Relaxed structures: BaSr

In BaSr, every Sr atom was replaced by Ca, Y or La. Each began in the structure of BaSr, and the atoms and the lattice relaxed within its symmetry.

BaSr (Cmmm), relaxed in r2SCAN (our DFT code):
{"group": "Cmmm", "cell": {"a": 5.024, "b": 6.901, "c": 6.911}, "sites": [["Ba", "2a", 0, 0, 0], ["Sr", "2c", 0, 0.5, 0.5]]}

BaSr (Cmmm), relaxed in SG4 (VASP):
{"group": "Cmmm", "cell": {"a": 4.879, "b": 6.776, "c": 6.77}, "sites": [["Ba", "2a", 0, 0, 0], ["Sr", "2c", 0, 0.5, 0.5]]}

BaSr (Cmmm), relaxed in LDA (Quantum ESPRESSO):
{"group": "Cmmm", "cell": {"a": 4.673, "b": 6.586, "c": 6.583}, "sites": [["Ba", "2a", 0, 0, 0], ["Sr", "2c", 0, 0.5, 0.5]]}

BaSr (Cmmm), relaxed in r2SCAN+D3(BJ) (our DFT code):
{"group": "Cmmm", "cell": {"a": 4.946, "b": 6.868, "c": 6.89}, "sites": [["Ba", "2a", 0, 0, 0], ["Sr", "2c", 0, 0.5, 0.5]]}

BaSr (Cmmm), relaxed in HSE06 (our DFT code):
{"group": "Cmmm", "cell": {"a": 5.204, "b": 6.911, "c": 6.819}, "sites": [["Ba", "2a", 0, 0, 0], ["Sr", "2c", 0, 0.5, 0.5]]}

BaSr (Cmmm), relaxed in WC (SIESTA):
{"group": "Cmmm", "cell": {"a": 4.702, "b": 6.625, "c": 6.602}, "sites": [["Ba", "2a", 0, 0, 0], ["Sr", "2c", 0, 0.5, 0.5]]}

BaCa (Cmmm), relaxed in r2SCAN (our DFT code):
{"group": "Cmmm", "cell": {"a": 5.052, "b": 6.456, "c": 6.487}, "sites": [["Ba", "2a", 0, 0, 0], ["Ca", "2c", 0, 0.5, 0.5]]}

BaCa (Cmmm), relaxed in PBEsol (our DFT code):
{"group": "Cmmm", "cell": {"a": 4.785, "b": 6.344, "c": 6.35}, "sites": [["Ba", "2a", 0, 0, 0], ["Ca", "2c", 0, 0.5, 0.5]]}

BaCa (Cmmm), relaxed in SG4 (VASP):
{"group": "Cmmm", "cell": {"a": 4.868, "b": 6.375, "c": 6.372}, "sites": [["Ba", "2a", 0, 0, 0], ["Ca", "2c", 0, 0.5, 0.5]]}

BaCa (Cmmm), relaxed in LDA (Quantum ESPRESSO):
{"group": "Cmmm", "cell": {"a": 4.598, "b": 6.22, "c": 6.252}, "sites": [["Ba", "2a", 0, 0, 0], ["Ca", "2c", 0, 0.5, 0.5]]}

BaCa (Cmmm), relaxed in r2SCAN+D3(BJ) (our DFT code):
{"group": "Cmmm", "cell": {"a": 4.968, "b": 6.409, "c": 6.47}, "sites": [["Ba", "2a", 0, 0, 0], ["Ca", "2c", 0, 0.5, 0.5]]}

BaCa (Cmmm), relaxed in WC (SIESTA):
{"group": "Cmmm", "cell": {"a": 4.633, "b": 6.303, "c": 6.294}, "sites": [["Ba", "2a", 0, 0, 0], ["Ca", "2c", 0, 0.5, 0.5]]}

BaY (Cmmm), unstable to distortion according to a learned potential, relaxed in r2SCAN (our DFT code):
{"group": "Cmmm", "cell": {"a": 4.309, "b": 6.196, "c": 6.481}, "sites": [["Ba", "2a", 0, 0, 0], ["Y", "2c", 0, 0.5, 0.5]]}

BaY (Cmmm), unstable to distortion according to a learned potential, relaxed in PBEsol (our DFT code):
{"group": "Cmmm", "cell": {"a": 4.106, "b": 6.102, "c": 6.307}, "sites": [["Ba", "2a", 0, 0, 0], ["Y", "2c", 0, 0.5, 0.5]]}

BaY (Cmmm), unstable to distortion according to a learned potential, relaxed in r2SCAN+D3(BJ) (our DFT code):
{"group": "Cmmm", "cell": {"a": 4.26, "b": 6.142, "c": 6.445}, "sites": [["Ba", "2a", 0, 0, 0], ["Y", "2c", 0, 0.5, 0.5]]}

BaY (Cmmm), unstable to distortion according to a learned potential, relaxed in HSE06 (our DFT code):
{"group": "Cmmm", "cell": {"a": 4.33, "b": 6.23, "c": 6.527}, "sites": [["Ba", "2a", 0, 0, 0], ["Y", "2c", 0, 0.5, 0.5]]}

BaY (Cmmm), unstable to distortion according to a learned potential, relaxed in WC (SIESTA):
{"group": "Cmmm", "cell": {"a": 4.118, "b": 6.06, "c": 6.215}, "sites": [["Ba", "2a", 0, 0, 0], ["Y", "2c", 0, 0.5, 0.5]]}

BaLa (Cmmm), unstable to distortion according to a learned potential, relaxed in PBEsol (our DFT code):
{"group": "Cmmm", "cell": {"a": 4.146, "b": 6.281, "c": 6.55}, "sites": [["Ba", "2a", 0, 0, 0], ["La", "2c", 0, 0.5, 0.5]]}

BaLa (Cmmm), unstable to distortion according to a learned potential, relaxed in r2SCAN+D3(BJ) (our DFT code):
{"group": "Cmmm", "cell": {"a": 4.415, "b": 6.342, "c": 6.609}, "sites": [["Ba", "2a", 0, 0, 0], ["La", "2c", 0, 0.5, 0.5]]}

BaLa (Cmmm), unstable to distortion according to a learned potential, relaxed in HSE06 (our DFT code):
{"group": "Cmmm", "cell": {"a": 4.465, "b": 6.516, "c": 6.718}, "sites": [["Ba", "2a", 0, 0, 0], ["La", "2c", 0, 0.5, 0.5]]}

BaLa (Cmmm), unstable to distortion according to a learned potential, relaxed in WC (SIESTA):
{"group": "Cmmm", "cell": {"a": 4.169, "b": 6.241, "c": 6.476}, "sites": [["Ba", "2a", 0, 0, 0], ["La", "2c", 0, 0.5, 0.5]]}

BaCa (Cmmm), held on the lattice of BaSr, relaxed in r2SCAN (our DFT code):
{"group": "Cmmm", "cell": {"a": 5.024, "b": 6.901, "c": 6.911}, "sites": [["Ba", "2a", 0, 0, 0], ["Ca", "2c", 0, 0.5, 0.5]]}

BaCa (Cmmm), held on the lattice of BaSr, relaxed in PBEsol (our DFT code):
{"group": "Cmmm", "cell": {"a": 4.823, "b": 6.727, "c": 6.717}, "sites": [["Ba", "2a", 0, 0, 0], ["Ca", "2c", 0, 0.5, 0.5]]}

BaCa (Cmmm), held on the lattice of BaSr, relaxed in r2SCAN+D3(BJ) (our DFT code):
{"group": "Cmmm", "cell": {"a": 4.945, "b": 6.869, "c": 6.891}, "sites": [["Ba", "2a", 0, 0, 0], ["Ca", "2c", 0, 0.5, 0.5]]}

BaCa (Cmmm), held on the lattice of BaSr, relaxed in HSE06 (our DFT code):
{"group": "Cmmm", "cell": {"a": 5.2, "b": 6.913, "c": 6.822}, "sites": [["Ba", "2a", 0, 0, 0], ["Ca", "2c", 0, 0.5, 0.5]]}

BaCa (Cmmm), held on the lattice of BaSr, relaxed in WC (SIESTA):
{"group": "Cmmm", "cell": {"a": 4.701, "b": 6.624, "c": 6.602}, "sites": [["Ba", "2a", 0, 0, 0], ["Ca", "2c", 0, 0.5, 0.5]]}
